Relaxed structures: YLuO3

Films of YLuO3 with (11-20) faces were cut to different thicknesses. Each has the bulk's composition, and bare surfaces. The in-plane lattice was held at the bulk's, and all atoms relaxed.

The (11-20) surface of YLuO3 (P3m1), 3.6 Å film, relaxed in r2SCAN (VASP):
10
Lattice="5.7999 0 0 0 6.2699 0 0 0 14.8187" pbc="T T F"
O 2.114 5.226 6.291
O 3.645 3.094 6.465
Y 4.299 5.24 6.637
Lu 1.476 3.064 6.816
O 0.066 1.14 6.906
O 0.066 4.275 7.913
Lu 1.476 6.199 8.003
Y 4.299 2.105 8.181
O 3.645 6.229 8.354
O 2.114 2.091 8.527

The (11-20) surface of YLuO3 (P3m1), 3.6 Å film, relaxed in PBE (GPAW):
10
Lattice="5.8567 0 0 0 6.2873 0 0 0 14.8187" pbc="T T F"
O 2.147 5.241 6.267
O 3.675 3.096 6.486
Y 4.324 5.228 6.633
Lu 1.489 3.076 6.844
O 0.078 1.172 6.91
O 0.078 4.316 7.909
Lu 1.489 6.22 7.975
Y 4.324 2.084 8.185
O 3.675 6.24 8.333
O 2.147 2.098 8.552

The (11-20) surface of YLuO3 (P3m1), 5.5 Å film, relaxed in r2SCAN (VASP):
15
Lattice="5.7999 0 0 0 6.2699 0 0 0 16.6375" pbc="T T F"
O 3.852 3.133 6.244
Lu 1.795 3.016 6.415
O 1.97 5.056 6.479
Y 4.283 5.325 6.636
O 5.766 0.931 6.834
O 3.498 0.117 8.319
Y 4.528 2.154 8.319
O 2.097 2.333 8.319
O 5.433 4.414 8.319
Lu 1.31 6.22 8.319
O 5.766 0.931 9.803
Y 4.283 5.325 10.001
Lu 1.795 3.016 10.223
O 1.97 5.056 10.158
O 3.852 3.133 10.394

The (11-20) surface of YLuO3 (P3m1), 5.5 Å film, relaxed in PBE (GPAW):
15
Lattice="5.8567 0 0 0 6.2873 0 0 0 16.6375" pbc="T T F"
O 3.912 3.14 6.235
Lu 1.867 3.042 6.392
O 2.007 5.075 6.464
Y 4.319 5.352 6.647
O 5.781 0.883 6.839
O 3.503 0.135 8.319
Y 4.585 2.147 8.319
O 2.094 2.371 8.319
O 5.452 4.44 8.319
Lu 1.303 6.221 8.319
O 5.781 0.883 9.799
Y 4.319 5.352 9.991
Lu 1.867 3.042 10.245
O 2.007 5.075 10.173
O 3.912 3.14 10.402

The (11-20) surface of YLuO3 (P3m1), 7.3 Å film, relaxed in r2SCAN (VASP):
20
Lattice="5.7999 0 0 0 6.2699 0 0 0 18.4562" pbc="T T F"
O 2.063 5.191 6.343
O 3.628 3.089 6.431
Y 4.25 5.173 6.536
O 0.135 1.214 6.832
Lu 1.464 3.066 6.751
O 5.765 4.198 8.057
Lu 1.486 6.252 8.098
Y 4.381 2.123 8.233
O 3.762 6.261 8.252
O 2.066 2.099 8.489
O 2.066 5.234 9.967
O 3.762 3.126 10.204
Y 4.381 5.258 10.224
O 5.765 1.063 10.4
Lu 1.486 3.117 10.358
O 0.135 4.349 11.624
Lu 1.464 6.201 11.705
Y 4.25 2.038 11.92
O 3.628 6.224 12.025
O 2.063 2.056 12.113

The (11-20) surface of YLuO3 (P3m1), 7.3 Å film, relaxed in PBE (GPAW):
20
Lattice="5.8567 0 0 0 6.2873 0 0 0 18.4562" pbc="T T F"
O 2.101 5.213 6.326
O 3.651 3.089 6.429
Y 4.275 5.17 6.53
O 0.145 1.238 6.828
Lu 1.477 3.074 6.756
O 5.812 4.208 8.013
Lu 1.506 6.27 8.076
Y 4.416 2.128 8.216
O 3.811 6.277 8.246
O 2.09 2.105 8.499
O 2.09 5.248 9.957
O 3.811 3.133 10.21
Y 4.416 5.272 10.24
O 5.812 1.064 10.443
Lu 1.506 3.127 10.38
O 0.145 4.381 11.628
Lu 1.477 6.218 11.7
Y 4.275 2.026 11.926
O 3.651 6.233 12.027
O 2.101 2.069 12.13
